Relaxed structures: Ag2CuAsO4

In Ag2CuAsO4, every As atom was replaced by Sb or Bi. Each began in the structure of Ag2CuAsO4, and the atoms and the lattice relaxed within its symmetry.

Ag2CuAsO4 (P1), relaxed in PBEsol:
8
Lattice="4.9994 0.0226 -0.0522 0.3908 4.9776 -0.0439 2.2215 2.1807 4.1985" pbc="T T T"
O 3.886 3.586 1.005
O 1.159 1.849 1.1
As 4.908 2.634 1.991
Ag 2.312 4.862 2.217
O 4.387 6.326 2.595
O 5.639 3.608 3.204
Cu 4.327 5.137 4.076
Ag 2.632 7.135 4.14

Ag2CuSbO4 (P1), relaxed in r2SCAN:
8
Lattice="5.0179 0.014 -0.0256 0.383 5.1957 -0.0438 2.2494 2.2713 4.4233" pbc="T T T"
Ag 5.392 5.154 -0.004
O 1.223 1.825 1.043
O 3.775 3.785 1.019
Sb 4.937 2.744 2.098
Ag 2.348 5.166 2.365
O 4.305 6.559 2.86
O 5.811 3.824 3.398
Cu 4.387 5.306 4.297

Ag2CuBiO4 (P1), relaxed in r2SCAN:
8
Lattice="4.2928 -0.0304 0.1944 0.3189 5.6266 0.2005 2.0792 2.6385 5.1578" pbc="T T T"
Ag 4.152 0.204 0.576
O 1.164 1.959 1.182
O 3.1 4.061 1.341
Ag 2.232 5.779 2.747
Bi 4.218 2.951 2.75
O 5.145 4.312 4.086
O 3.492 7.139 4.104
Cu 4.272 5.691 5.113

Ag2CuSbO4 (P1), held on the lattice of Ag2CuAsO4, relaxed in PBEsol:
8
Lattice="4.9991 0.0226 -0.0515 0.3908 4.9782 -0.0439 2.222 2.1809 4.1989" pbc="T T T"
Ag 0.45 4.921 -0.024
O 3.739 3.738 0.877
O 1.27 1.706 1.024
Sb 4.911 2.682 1.952
Ag 2.305 4.868 2.298
O 4.235 6.246 2.59
O 5.755 3.699 3.339
Cu 4.363 5.1 4.077

Ag2CuSbO4 (P1), held on the lattice of Ag2CuAsO4, relaxed in r2SCAN:
8
Lattice="4.9993 0.0269 -0.0229 0.3945 5.0414 -0.0402 2.2483 2.2119 4.2504" pbc="T T T"
Ag 0.459 5.015 -0.013
O 3.767 3.748 0.925
O 1.274 1.765 1.057
Sb 4.912 2.709 2.006
Ag 2.32 4.956 2.332
O 4.297 6.314 2.634
O 5.749 3.717 3.374
Cu 4.373 5.179 4.132
